Crystal record: Co4Pt2Ni2AlSi3 (Fmm2)

Co4Pt2Ni2AlSi3 was modelled from Co2PtNiSi2 (C222; itself made from Pt2Si by substitution) by replacing 25% of the Si by Al in an ordered pattern.

PBEsol: plane-wave DFT, gave the structure
PET-OMat-S: machine-learned potential, relaxed for itself
r2SCAN: meta-GGA DFT, relaxed for itself

Computing times, on virtual CPUs of a shared AMD EPYC server
Method | k-points | One run
PBEsol | 7×7×7 | 92 s on 1 CPU
r2SCAN | 7×7×7 | 1.7 min on 1 CPU
PET-OMat-S | n/a | under 1 s on 1 CPU
One run is the wall time to compute the 12-atom cell from scratch, at fixed geometry with those k-points, plus any analysis of its bands, orbitals and charges, which differs between methods.

The properties listed below are for a state with no moment on Co or Ni. The density of states is a broadened average over interpolated bands, and can be 20% or more from the value at the Fermi level itself.

The crystal is orthorhombic (Fmm2). Its primitive cell in extended XYZ format, in Å:
12
Lattice="5.3791 -0.0153 0 0.0153 -5.3791 0 2.6819 2.6819 -5.3817" pbc="T T T"
Al 4.038 -1.356 -1.241
Si 1.356 -4.038 -1.307
Si 4.03 1.333 -4.11
Si 6.728 -1.364 -4.11
Co 5.336 -2.654 -5.356
Co 2.74 -0.058 -5.356
Co 2.676 -2.718 -2.739
Co 5.4 0.006 -2.739
Ni 2.735 -2.659 -5.348
Ni 5.341 -0.053 -5.348
Pt 5.391 -2.709 -2.7
Pt 2.686 -0.004 -2.7

Formation energy (eV/atom): PBEsol gives −0.347, PET-OMat-S gives −0.345, r2SCAN gives −0.267
Volume per atom (Å³): PBEsol gives 12.98, PET-OMat-S gives 13.43, r2SCAN gives 13.07
Bulk modulus (GPa): PBEsol gives 193, PET-OMat-S gives 170, r2SCAN gives 192
Density of states within 0.4 eV of E_F (states/eV per atom): PBEsol gives 0.81, r2SCAN gives 0.70

It has no band gap in PBEsol, and the states at the Fermi level are mainly Co d.

At 0 K, PBEsol finds no imaginary vibration at the zone centre. Its PBEsol energy of mixing from Co2PtNiSi2 and Co2PtNiAl2 in the P-4m2 structure is −7 meV/atom.